Relaxed structures: Li2Ga2SiGe

One point defect at a time was put into Li2Ga2SiGe: Si vacancy; Ga-on-Si antisite; Ge-on-Ga antisite. The perfect cell has 24 atoms. Its lattice was held, and the atoms relaxed.

Li2Ga2SiGe (P-4m2), relaxed in r2SCAN (VASP):
{"group": "P-4m2", "cell": {"a": 4.158, "c": 5.888}, "sites": [["Ga", "2g", 0, 0.5, 0.2453], ["Ge", "1d", 0, 0, 0.5], ["Li", "1a", 0, 0, 0], ["Li", "1c", 0.5, 0.5, 0.5], ["Si", "1b", 0.5, 0.5, 0]]}

Li2Ga2SiGe (P-4m2), relaxed in PBEsol (GPAW):
{"group": "P-4m2", "cell": {"a": 4.183, "c": 5.913}, "sites": [["Ga", "2g", 0, 0.5, 0.246], ["Ge", "1d", 0, 0, 0.5], ["Li", "1a", 0, 0, 0], ["Li", "1c", 0.5, 0.5, 0.5], ["Si", "1b", 0.5, 0.5, 0]]}

A neutral Si vacancy in Li2Ga2SiGe (P-4m2), 24-atom cell, relaxed in r2SCAN (VASP):
23
Lattice="-5.8804 0 -5.8804 5.8804 0 -5.8804 0 -5.8877 5.8804" pbc="T T T"
Li -0.003 -2.91 -8.823
Si -0.003 -0.203 -8.823
Ga -1.616 -1.617 -7.211
Li 2.937 -2.801 -5.883
Ge 0.061 -2.866 -5.801
Li 0.072 -5.839 -5.725
Ga -4.271 -1.617 -4.555
Ga 1.55 -1.174 -4.497
Ga -1.14 -4.251 -4.08
Li 2.779 -5.839 -3.018
Ge 2.855 -2.866 -3.007
Li -2.785 -5.839 -2.868
Ge -2.862 -2.866 -2.878
Li -0.003 -2.331 -2.943
Ga 1.134 -4.251 -1.806
Ga -4.374 -4.373 -1.433
Ga -1.557 -1.174 -1.389
Li -0.079 -5.839 -0.161
Ge -0.068 -2.866 -0.085
Si -2.944 -5.866 -0.003
Li 2.937 -5.063 -0.003
Ga -1.513 -4.373 1.428
Si -0.003 -5.691 2.938

A neutral Si vacancy in Li2Ga2SiGe (P-4m2), 24-atom cell, relaxed in PBEsol (GPAW):
23
Lattice="-5.915 0 -5.915 5.915 0 -5.915 0 -5.9132 5.915" pbc="T T T"
Si -0.003 -0.292 -8.875
Ga -1.65 -1.699 -7.229
Li 2.954 -2.818 -5.918
Si -2.961 0 -5.918
Ge 0.084 -2.884 -5.81
Li 0.098 -5.869 -5.726
Ga -4.272 -1.699 -4.607
Ga 1.593 -1.12 -4.557
Ga -1.093 -4.278 -4.049
Li 2.763 -5.869 -3.062
Li 5.912 -2.952 -2.96
Ge 2.846 -2.884 -3.048
Li -0.003 -2.283 -2.96
Li -2.769 -5.869 -2.858
Ge -2.853 -2.884 -2.873
Ga 1.086 -4.278 -1.871
Ga -4.394 -4.396 -1.436
Ga -1.6 -1.12 -1.364
Li -0.105 -5.869 -0.194
Ge -0.091 -2.884 -0.11
Li 2.954 -4.916 -0.003
Ga -1.528 -4.396 1.431
Si -0.003 -5.698 2.955

A neutral Ga-on-Si antisite in Li2Ga2SiGe (P-4m2), 24-atom cell, relaxed in r2SCAN (VASP):
{"group": "I-4m2", "cell": {"a": 8.316, "c": 11.775}, "sites": [["Ga", "2a", 0, 0, 0], ["Ga", "8i", 0, 0.2493, 0.3774], ["Ga", "8i", 0, 0.2506, 0.8776], ["Ge", "8h", 0.2482, 0.2518, 0.75], ["Li", "2c", 0, 0.5, 0.25], ["Li", "2d", 0, 0.5, 0.75], ["Li", "4e", 0, 0, 0.2462], ["Li", "8g", 0.2476, 0.2476, 0], ["Si", "2b", 0, 0, 0.5], ["Si", "4f", 0, 0.5, 0.5015]]}

A neutral Ga-on-Si antisite in Li2Ga2SiGe (P-4m2), 24-atom cell, relaxed in PBEsol (GPAW):
{"group": "I-4m2", "cell": {"a": 8.365, "c": 11.826}, "sites": [["Ga", "2a", 0, 0, 0], ["Ga", "8i", 0, 0.2497, 0.6229], ["Ga", "8i", 0, 0.2498, 0.1227], ["Ge", "8h", 0.2483, 0.2517, 0.25], ["Li", "2c", 0, 0.5, 0.25], ["Li", "2d", 0, 0.5, 0.75], ["Li", "4e", 0, 0, 0.2475], ["Li", "8g", 0.2478, 0.2478, 0], ["Si", "2b", 0, 0, 0.5], ["Si", "4f", 0, 0.5, 0.0018]]}

A neutral Ge-on-Ga antisite in Li2Ga2SiGe (P-4m2), 24-atom cell, relaxed in r2SCAN (VASP):
{"group": "Imm2", "cell": {"a": 8.316, "b": 8.316, "c": 11.775}, "sites": [["Ga", "2a", 0, 0, 0.3727], ["Ga", "2a", 0, 0, 0.8728], ["Ga", "2b", 0, 0.5, 0.8728], ["Ga", "8e", 0.2499, 0.2502, 0.6278], ["Ge", "2b", 0, 0.5, 0.3693], ["Ge", "4c", 0.2455, 0, 0.0022], ["Ge", "4c", 0.2498, 0, 0.5003], ["Li", "4c", 0.2455, 0, 0.7482], ["Li", "4c", 0.2494, 0.5, 0.7515], ["Li", "4d", 0, 0.2494, 0.5009], ["Li", "4d", 0, 0.2522, 0], ["Si", "4d", 0, 0.2451, 0.2472], ["Si", "4d", 0, 0.2504, 0.7504]]}

A neutral Ge-on-Ga antisite in Li2Ga2SiGe (P-4m2), 24-atom cell, relaxed in PBEsol (GPAW):
{"group": "Imm2", "cell": {"a": 8.365, "b": 8.365, "c": 11.826}, "sites": [["Ga", "2a", 0, 0, 0.3767], ["Ga", "2a", 0, 0, 0.8769], ["Ga", "2b", 0, 0.5, 0.3764], ["Ga", "8e", 0.25, 0.2493, 0.1226], ["Ge", "2b", 0, 0.5, 0.8808], ["Ge", "4d", 0, 0.2465, 0.7483], ["Ge", "4d", 0, 0.2498, 0.2496], ["Li", "4c", 0.2486, 0.5, 0.2496], ["Li", "4c", 0.2495, 0, 0.2496], ["Li", "4d", 0, 0.2452, 0.0019], ["Li", "4d", 0, 0.2509, 0.4987], ["Si", "4c", 0.2458, 0, 0.5024], ["Si", "4c", 0.2495, 0.5, 0.4993]]}
